Relaxed structures: HfO2

The outermost plane of O on both faces of a (101) film of HfO2 was replaced by S or Se. The film has 18 atoms in its cell. They relaxed, at the in-plane lattice that an earlier step gave it.

A (101) film of HfO2, about 9 Å thick, relaxed in PBEsol (VASP):
18
Lattice="6.2587 0 0 0 3.5648 0 0 0 20.59" pbc="T T F"
O 6.206 0 6.592
O 3.377 1.782 6.759
Hf 4.307 0 7.389
Hf 1.073 1.782 7.5
O 2.007 0 8.052
O 5.46 1.782 8.291
O 4.126 0 9.462
O 1.3 1.782 9.658
Hf 2.223 0 10.238
Hf 5.278 1.782 10.352
O 6.201 0 10.932
O 3.375 1.782 11.128
O 2.041 0 12.299
O 5.494 1.782 12.538
Hf 0.17 0 13.09
Hf 3.194 1.782 13.201
O 4.124 0 13.831
O 1.295 1.782 13.998

A (101) film of HfO2, about 9 Å thick, with S for the outermost O, relaxed in PBEsol (VASP):
18
Lattice="6.2587 0 0 0 3.5648 0 0 0 20.4442" pbc="T T F"
S 0.111 0 5.892
S 3.241 1.782 5.892
Hf 4.286 0 7.363
Hf 1.156 1.782 7.363
O 2.205 0 8.068
O 5.334 1.782 8.068
O 4.271 0 9.511
O 1.142 1.782 9.511
Hf 2.186 0 10.222
Hf 5.315 1.782 10.222
O 0.101 0 10.934
O 3.23 1.782 10.934
O 2.167 0 12.377
O 5.297 1.782 12.376
Hf 0.086 0 13.081
Hf 3.215 1.782 13.082
S 4.26 0 14.552
S 1.131 1.782 14.553

A (101) film of HfO2, about 9 Å thick, with Se for the outermost O, relaxed in PBEsol (VASP):
18
Lattice="6.2587 0 0 0 3.5648 0 0 0 20.4442" pbc="T T F"
Se 0.111 0 5.702
Se 3.24 1.782 5.702
Hf 4.285 0 7.359
Hf 1.156 1.782 7.36
O 2.204 0 8.056
O 5.334 1.782 8.057
O 4.271 0 9.513
O 1.142 1.782 9.514
Hf 2.186 0 10.222
Hf 5.315 1.782 10.222
O 0.1 0 10.931
O 3.23 1.782 10.931
O 2.167 0 12.388
O 5.297 1.782 12.388
Hf 0.087 0 13.085
Hf 3.216 1.782 13.085
Se 4.261 0 14.743
Se 1.132 1.782 14.743
